Relaxed structures: WGeSi

Films of WGeSi with (110) faces were cut to different thicknesses. Each has the bulk's composition, and bare surfaces. The in-plane lattice was held at the bulk's, and all atoms relaxed.

The (110) surface of WGeSi (I4mm), 4.6 Å film, relaxed in PBEsol (GPAW):
6
Lattice="4.6225 0 0 -2.2941 3.9932 0 0 0 15.3026" pbc="T T F"
Ge 1.141 3.311 6.21
Si 1.193 0.685 6.45
W 3.47 1.993 6.781
W 2.323 3.99 8.521
Si 0.046 2.682 8.853
Ge 2.288 1.314 9.093
